Crystal record: Y4MnIn (F-43m)

The starting structure is that of Er4RhIn (F-43m), with Rh replaced by Mn, and Er replaced by Y.

Method
VASP relaxed the atoms and the lattice in PBE, with PBE PAW potentials (Mn_pv, Y_sv, In_d), a 520 eV cutoff, Gaussian smearing of 0.1 eV and 3×3×3 k-points along the computed cell's own vectors. The spins are collinear and spin–orbit coupling is left out, so no moment has an orbital part. An atom's moment is the part within a sphere round it, so the atoms' moments needn't add up to the cell's. In a test, such moments on V to Ni lay typically 0.2 to 0.4 μB from measured ordered moments. In a test, a search of spin orders like the one below ended with antiparallel spins for three in four known antiferromagnets, and with parallel ones for seven in eight ferromagnets.

Computing times, on virtual CPUs of a shared server
Method | k-points | Work | Runs | Total CPU time
PBE (VASP) | 3×3×3 | 1 cell of 24 atoms, relaxed | 4 | 6.2 h
A total includes any relaxation, mostly from another method's geometry, and further runs for band edges, spin states, other properties or references, whose cells and meshes can differ.

The PBE formation energy is against the pure elements, each relaxed by the same method, and has no fitted corrections. In a test on known compounds, such values lay typically 0.05 eV per atom from measured enthalpies, and over 0.18 in one case of ten. It doesn't show whether the crystal is stable against other compounds.

Structure
The crystal is cubic, F-43m (No. 216), with a = 13.712 Å. These and the sites are of the conventional cell, and the computed one has 24 atoms.

Element | Site | Position | Spin moment in PBE (μB)
Mn | 16e | 0.1423, 0.1423, 0.8577 | 2.67
Y | 24f | 0, 0, 0.1911 | −0.19
Y | 24g | 0.0584, 1/4, 1/4 | −0.16
Y | 16e | 0.1457, 0.1457, 0.6457 | −0.22
In | 16e | 0.0834, 0.0834, 0.4166 | 0.00

Results
Property | Method and value
Net spin moment of the 24-atom cell | PBE gives 6.39 μB
Formation energy | PBE gives −0.146 eV/atom
Volume | PBE gives 26.86 Å³ per atom

In PBE the state given has parallel spins, and no gap or one of under 0.1 eV. Its spins started with sizes of 4 μB on Mn. The crystal was first relaxed from a start with parallel spins, and two other patterns of signs were then tried at that geometry. The first state is the one given. The nearest other had antiparallel spins that don't cancel, with a net moment of 3.19 μB for this cell, and lay 81 meV per atom of Mn above it. An order that wasn't tried may lie lower. The relaxation kept the symmetry of the atoms and their starting spins. Any distortions of under 0.02 Å were then averaged out.